Relaxed structures: CaAlSi

In CaAlSi, one Ca atom in 15 (site 3 of 3) was replaced by Ti, Zr or Cd. All runs used one cell of 45 atoms, in which the atoms and the lattice relaxed.

CaAlSi (P-6m2), relaxed in r2SCAN (our DFT code):
{"group": "P-6m2", "cell": {"a": 4.193, "c": 21.878}, "sites": [["Al", "1f", "2/3", "1/3", 0.5], ["Al", "2h", "1/3", "2/3", 0.089], ["Al", "2i", "2/3", "1/3", 0.3053], ["Ca", "1a", 0, 0, 0], ["Ca", "2g", 0, 0, 0.1985], ["Ca", "2g", 0, 0, 0.4003], ["Si", "1d", "1/3", "2/3", 0.5], ["Si", "2h", "1/3", "2/3", 0.2944], ["Si", "2i", "2/3", "1/3", 0.1061]]}

CaAlSi (P-6m2), relaxed in PBEsol (our DFT code):
{"group": "P-6m2", "cell": {"a": 4.186, "c": 21.257}, "sites": [["Al", "1f", "2/3", "1/3", 0.5], ["Al", "2h", "1/3", "2/3", 0.0876], ["Al", "2i", "2/3", "1/3", 0.306], ["Ca", "1a", 0, 0, 0], ["Ca", "2g", 0, 0, 0.1982], ["Ca", "2g", 0, 0, 0.4005], ["Si", "1d", "1/3", "2/3", 0.5], ["Si", "2h", "1/3", "2/3", 0.2935], ["Si", "2i", "2/3", "1/3", 0.106]]}

CaAlSi (P-6m2), relaxed in vdW-DF2 (VASP):
{"group": "P-6m2", "cell": {"a": 4.224, "c": 22.678}, "sites": [["Al", "1f", "2/3", "1/3", 0.5], ["Al", "2h", "1/3", "2/3", 0.0834], ["Al", "2i", "2/3", "1/3", 0.3132], ["Ca", "1a", 0, 0, 0], ["Ca", "2g", 0, 0, 0.1991], ["Ca", "2g", 0, 0, 0.4011], ["Si", "1d", "1/3", "2/3", 0.5], ["Si", "2h", "1/3", "2/3", 0.2888], ["Si", "2i", "2/3", "1/3", 0.1098]]}

Ti substituting for Ca (site 3 of 3) in CaAlSi (P-6m2), 1 in 15, relaxed in r2SCAN (our DFT code):
{"group": "P31m", "cell": {"a": 7.241, "c": 21.464}, "sites": [["Al", "3c", 0, 0.3192, 0.3201], ["Al", "3c", 0, 0.3233, 0.4818], ["Al", "3c", 0, 0.3336, 0.6892], ["Al", "3c", 0, "2/3", 0.9115], ["Al", "3c", 0, 0.6669, 0.0938], ["Ca", "1a", 0, 0, 0.0029], ["Ca", "1a", 0, 0, 0.2069], ["Ca", "1a", 0, 0, 0.5905], ["Ca", "1a", 0, 0, 0.7993], ["Ca", "2b", "1/3", "2/3", 0.003], ["Ca", "2b", "1/3", "2/3", 0.2066], ["Ca", "2b", "1/3", "2/3", 0.3993], ["Ca", "2b", "1/3", "2/3", 0.5905], ["Ca", "2b", "1/3", "2/3", 0.7992], ["Si", "3c", 0, 0.3333, 0.8948], ["Si", "3c", 0, 0.3334, 0.1112], ["Si", "3c", 0, 0.6611, 0.299], ["Si", "3c", 0, 0.664, 0.4969], ["Si", "3c", 0, 0.6669, 0.7027], ["Ti", "1a", 0, 0, 0.4007]]}

Ti substituting for Ca (site 3 of 3) in CaAlSi (P-6m2), 1 in 15, relaxed in PBEsol (our DFT code):
{"group": "P31m", "cell": {"a": 7.234, "c": 20.81}, "sites": [["Al", "3c", 0, 0.3197, 0.3203], ["Al", "3c", 0, 0.3241, 0.4816], ["Al", "3c", 0, 0.3336, 0.689], ["Al", "3c", 0, 0.6666, 0.9127], ["Al", "3c", 0, 0.6669, 0.0928], ["Ca", "1a", 0, 0, 0.003], ["Ca", "1a", 0, 0, 0.2066], ["Ca", "1a", 0, 0, 0.5904], ["Ca", "1a", 0, 0, 0.7997], ["Ca", "2b", "1/3", "2/3", 0.0031], ["Ca", "2b", "1/3", "2/3", 0.2063], ["Ca", "2b", "1/3", "2/3", 0.3991], ["Ca", "2b", "1/3", "2/3", 0.5905], ["Ca", "2b", "1/3", "2/3", 0.7995], ["Si", "3c", 0, 0.3334, 0.8947], ["Si", "3c", 0, 0.3335, 0.1115], ["Si", "3c", 0, 0.6616, 0.2987], ["Si", "3c", 0, 0.6649, 0.4968], ["Si", "3c", 0, 0.6669, 0.7028], ["Ti", "1a", 0, 0, 0.4006]]}

Ti substituting for Ca (site 3 of 3) in CaAlSi (P-6m2), 1 in 15, relaxed in vdW-DF2 (VASP):
{"group": "P31m", "cell": {"a": 7.292, "c": 22.361}, "sites": [["Al", "3c", 0, 0.3162, 0.3222], ["Al", "3c", 0, 0.3189, 0.4772], ["Al", "3c", 0, 0.3336, 0.6847], ["Al", "3c", 0, 0.6667, 0.9165], ["Al", "3c", 0, 0.6668, 0.0889], ["Ca", "1a", 0, 0, 0.003], ["Ca", "1a", 0, 0, 0.2061], ["Ca", "1a", 0, 0, 0.5909], ["Ca", "1a", 0, 0, 0.7995], ["Ca", "2b", "1/3", "2/3", 0.0031], ["Ca", "2b", "1/3", "2/3", 0.2053], ["Ca", "2b", "1/3", "2/3", 0.3987], ["Ca", "2b", "1/3", "2/3", 0.5911], ["Ca", "2b", "1/3", "2/3", 0.7994], ["Si", "3c", 0, 0.3333, 0.115], ["Si", "3c", 0, 0.3333, 0.8916], ["Si", "3c", 0, 0.6581, 0.2955], ["Si", "3c", 0, 0.6595, 0.5005], ["Si", "3c", 0, 0.6667, 0.7096], ["Ti", "1a", 0, 0, 0.4003]]}

Ti substituting for Ca (site 3 of 3) in CaAlSi (P-6m2), 1 in 15, relaxed in HSE06 (our DFT code):
{"group": "P31m", "cell": {"a": 7.242, "c": 21.389}, "sites": [["Al", "3c", 0, 0.3188, 0.3206], ["Al", "3c", 0, 0.3239, 0.4814], ["Al", "3c", 0, 0.3336, 0.6878], ["Al", "3c", 0, 0.6667, 0.9138], ["Al", "3c", 0, 0.6668, 0.092], ["Ca", "1a", 0, 0, 0.0031], ["Ca", "1a", 0, 0, 0.2068], ["Ca", "1a", 0, 0, 0.59], ["Ca", "1a", 0, 0, 0.7998], ["Ca", "2b", "1/3", "2/3", 0.0033], ["Ca", "2b", "1/3", "2/3", 0.2061], ["Ca", "2b", "1/3", "2/3", 0.3991], ["Ca", "2b", "1/3", "2/3", 0.5903], ["Ca", "2b", "1/3", "2/3", 0.7996], ["Si", "3c", 0, 0.3334, 0.8951], ["Si", "3c", 0, 0.3335, 0.1115], ["Si", "3c", 0, 0.6607, 0.2989], ["Si", "3c", 0, 0.6644, 0.4963], ["Si", "3c", 0, 0.6668, 0.7037], ["Ti", "1a", 0, 0, 0.4004]]}

Zr substituting for Ca (site 3 of 3) in CaAlSi (P-6m2), 1 in 15, relaxed in r2SCAN (our DFT code):
{"group": "P31m", "cell": {"a": 7.246, "c": 21.512}, "sites": [["Al", "3c", 0, 0.3273, 0.316], ["Al", "3c", 0, 0.3301, 0.4871], ["Al", "3c", 0, 0.3334, 0.6897], ["Al", "3c", 0, 0.6667, 0.9113], ["Al", "3c", 0, 0.6668, 0.0933], ["Ca", "1a", 0, 0, 0.0024], ["Ca", "1a", 0, 0, 0.2058], ["Ca", "1a", 0, 0, 0.5917], ["Ca", "1a", 0, 0, 0.7995], ["Ca", "2b", "1/3", "2/3", 0.0025], ["Ca", "2b", "1/3", "2/3", 0.2052], ["Ca", "2b", "1/3", "2/3", 0.3998], ["Ca", "2b", "1/3", "2/3", 0.5922], ["Ca", "2b", "1/3", "2/3", 0.7993], ["Si", "3c", 0, 0.3334, 0.8945], ["Si", "3c", 0, 0.3335, 0.1104], ["Si", "3c", 0, 0.6665, 0.2987], ["Si", "3c", 0, 0.6667, 0.7028], ["Si", "3c", 0, 0.669, 0.4968], ["Zr", "1a", 0, 0, 0.4004]]}

Zr substituting for Ca (site 3 of 3) in CaAlSi (P-6m2), 1 in 15, relaxed in PBEsol (our DFT code):
{"group": "P31m", "cell": {"a": 7.24, "c": 20.846}, "sites": [["Al", "3c", 0, 0.3282, 0.316], ["Al", "3c", 0, 0.3317, 0.4885], ["Al", "3c", 0, 0.3334, 0.6887], ["Al", "3c", 0, 0.6667, 0.9126], ["Al", "3c", 0, 0.6669, 0.0919], ["Ca", "1a", 0, 0, 0.0024], ["Ca", "1a", 0, 0, 0.2053], ["Ca", "1a", 0, 0, 0.5919], ["Ca", "1a", 0, 0, 0.7997], ["Ca", "2b", "1/3", "2/3", 0.0025], ["Ca", "2b", "1/3", "2/3", 0.2049], ["Ca", "2b", "1/3", "2/3", 0.4], ["Ca", "2b", "1/3", "2/3", 0.5923], ["Ca", "2b", "1/3", "2/3", 0.7995], ["Si", "3c", 0, 0.3334, 0.8943], ["Si", "3c", 0, 0.3336, 0.1107], ["Si", "3c", 0, 0.6667, 0.7032], ["Si", "3c", 0, 0.6675, 0.2988], ["Si", "3c", 0, 0.6707, 0.4959], ["Zr", "1a", 0, 0, 0.4005]]}

Zr substituting for Ca (site 3 of 3) in CaAlSi (P-6m2), 1 in 15, relaxed in vdW-DF2 (VASP):
{"group": "P31m", "cell": {"a": 7.293, "c": 22.443}, "sites": [["Al", "3c", 0, 0.3247, 0.3186], ["Al", "3c", 0, 0.3266, 0.4821], ["Al", "3c", 0, 0.3335, 0.6853], ["Al", "3c", 0, 0.6667, 0.9162], ["Al", "3c", 0, 0.6668, 0.0886], ["Ca", "1a", 0, 0, 0.0026], ["Ca", "1a", 0, 0, 0.2049], ["Ca", "1a", 0, 0, 0.5921], ["Ca", "1a", 0, 0, 0.7997], ["Ca", "2b", "1/3", "2/3", 0.0026], ["Ca", "2b", "1/3", "2/3", 0.2041], ["Ca", "2b", "1/3", "2/3", 0.3992], ["Ca", "2b", "1/3", "2/3", 0.5926], ["Ca", "2b", "1/3", "2/3", 0.7997], ["Si", "3c", 0, 0.3333, 0.8912], ["Si", "3c", 0, 0.3334, 0.1142], ["Si", "3c", 0, 0.6634, 0.2946], ["Si", "3c", 0, 0.6646, 0.5011], ["Si", "3c", 0, 0.6667, 0.7096], ["Zr", "1a", 0, 0, 0.4]]}

Zr substituting for Ca (site 3 of 3) in CaAlSi (P-6m2), 1 in 15, relaxed in HSE06 (our DFT code):
{"group": "P31m", "cell": {"a": 7.245, "c": 21.458}, "sites": [["Al", "3c", 0, 0.3273, 0.3171], ["Al", "3c", 0, 0.3303, 0.486], ["Al", "3c", 0, 0.3335, 0.6882], ["Al", "3c", 0, 0.6667, 0.9137], ["Al", "3c", 0, 0.6669, 0.0916], ["Ca", "1a", 0, 0, 0.0028], ["Ca", "1a", 0, 0, 0.2057], ["Ca", "1a", 0, 0, 0.5911], ["Ca", "1a", 0, 0, 0.8], ["Ca", "2b", "1/3", "2/3", 0.0029], ["Ca", "2b", "1/3", "2/3", 0.205], ["Ca", "2b", "1/3", "2/3", 0.3996], ["Ca", "2b", "1/3", "2/3", 0.5917], ["Ca", "2b", "1/3", "2/3", 0.7998], ["Si", "3c", 0, 0.3334, 0.8948], ["Si", "3c", 0, 0.3336, 0.1107], ["Si", "3c", 0, 0.6667, 0.704], ["Si", "3c", 0, 0.6667, 0.2984], ["Si", "3c", 0, 0.6693, 0.4964], ["Zr", "1a", 0, 0, 0.3999]]}

Cd substituting for Ca (site 3 of 3) in CaAlSi (P-6m2), 1 in 15, relaxed in r2SCAN (our DFT code):
{"group": "P31m", "cell": {"a": 7.239, "c": 22.006}, "sites": [["Al", "3c", 0, 0.3161, 0.3131], ["Al", "3c", 0, 0.3187, 0.4884], ["Al", "3c", 0, 0.3338, 0.6954], ["Al", "3c", 0, 0.6667, 0.9123], ["Al", "3c", 0, 0.6667, 0.0872], ["Ca", "1a", 0, 0, 0.0003], ["Ca", "1a", 0, 0, 0.1993], ["Ca", "1a", 0, 0, 0.5988], ["Ca", "1a", 0, 0, 0.8022], ["Ca", "2b", "1/3", "2/3", 0.0003], ["Ca", "2b", "1/3", "2/3", 0.2001], ["Ca", "2b", "1/3", "2/3", 0.3992], ["Ca", "2b", "1/3", "2/3", 0.5971], ["Ca", "2b", "1/3", "2/3", 0.8022], ["Cd", "1a", 0, 0, 0.4003], ["Si", "3c", 0, 0.3329, 0.1062], ["Si", "3c", 0, 0.3333, 0.8948], ["Si", "3c", 0, 0.6523, 0.2896], ["Si", "3c", 0, 0.6533, 0.5058], ["Si", "3c", 0, 0.6671, 0.7075]]}

Cd substituting for Ca (site 3 of 3) in CaAlSi (P-6m2), 1 in 15, relaxed in PBEsol (our DFT code):
{"group": "P31m", "cell": {"a": 7.236, "c": 21.291}, "sites": [["Al", "3c", 0, 0.3147, 0.3143], ["Al", "3c", 0, 0.3174, 0.4862], ["Al", "3c", 0, 0.3339, 0.6957], ["Al", "3c", 0, 0.6666, 0.9135], ["Al", "3c", 0, 0.6668, 0.087], ["Ca", "1a", 0, 0, 0.0006], ["Ca", "1a", 0, 0, 0.1998], ["Ca", "1a", 0, 0, 0.5979], ["Ca", "1a", 0, 0, 0.8025], ["Ca", "2b", "1/3", "2/3", 0.0008], ["Ca", "2b", "1/3", "2/3", 0.2006], ["Ca", "2b", "1/3", "2/3", 0.3989], ["Ca", "2b", "1/3", "2/3", 0.5964], ["Ca", "2b", "1/3", "2/3", 0.8024], ["Cd", "1a", 0, 0, 0.4002], ["Si", "3c", 0, 0.3329, 0.1068], ["Si", "3c", 0, 0.3333, 0.8947], ["Si", "3c", 0, 0.6513, 0.2907], ["Si", "3c", 0, 0.6524, 0.505], ["Si", "3c", 0, 0.6672, 0.7063]]}

Cd substituting for Ca (site 3 of 3) in CaAlSi (P-6m2), 1 in 15, relaxed in vdW-DF2 (VASP):
{"group": "P31m", "cell": {"a": 7.288, "c": 23.079}, "sites": [["Al", "3c", 0, 0.3193, 0.3112], ["Al", "3c", 0, 0.3204, 0.4879], ["Al", "3c", 0, 0.333, 0.6916], ["Al", "3c", 0, 0.6665, 0.0831], ["Al", "3c", 0, 0.6667, 0.9162], ["Ca", "1a", 0, 0, 0.0002], ["Ca", "1a", 0, 0, 0.198], ["Ca", "1a", 0, 0, 0.5999], ["Ca", "1a", 0, 0, 0.8026], ["Ca", "2b", "1/3", "2/3", 0.0001], ["Ca", "2b", "1/3", "2/3", 0.1972], ["Ca", "2b", "1/3", "2/3", 0.3981], ["Ca", "2b", "1/3", "2/3", 0.6001], ["Ca", "2b", "1/3", "2/3", 0.8027], ["Cd", "1a", 0, 0, 0.398], ["Si", "3c", 0, 0.3327, 0.1078], ["Si", "3c", 0, 0.3333, 0.8926], ["Si", "3c", 0, 0.6549, 0.5115], ["Si", "3c", 0, 0.6552, 0.2834], ["Si", "3c", 0, 0.6663, 0.7164]]}

Cd substituting for Ca (site 3 of 3) in CaAlSi (P-6m2), 1 in 15, relaxed in HSE06 (our DFT code):
{"group": "P31m", "cell": {"a": 7.229, "c": 22.104}, "sites": [["Al", "3c", 0, 0.3156, 0.3143], ["Al", "3c", 0, 0.3179, 0.4851], ["Al", "3c", 0, 0.3338, 0.6936], ["Al", "3c", 0, 0.6666, 0.9153], ["Al", "3c", 0, 0.6667, 0.0855], ["Ca", "1a", 0, 0, 0.0009], ["Ca", "1a", 0, 0, 0.1996], ["Ca", "1a", 0, 0, 0.5975], ["Ca", "1a", 0, 0, 0.8031], ["Ca", "2b", "1/3", "2/3", 0.001], ["Ca", "2b", "1/3", "2/3", 0.1999], ["Ca", "2b", "1/3", "2/3", 0.3983], ["Ca", "2b", "1/3", "2/3", 0.5965], ["Ca", "2b", "1/3", "2/3", 0.8031], ["Cd", "1a", 0, 0, 0.3992], ["Si", "3c", 0, 0.3328, 0.106], ["Si", "3c", 0, 0.3333, 0.8956], ["Si", "3c", 0, 0.6524, 0.2879], ["Si", "3c", 0, 0.653, 0.5064], ["Si", "3c", 0, 0.6669, 0.711]]}
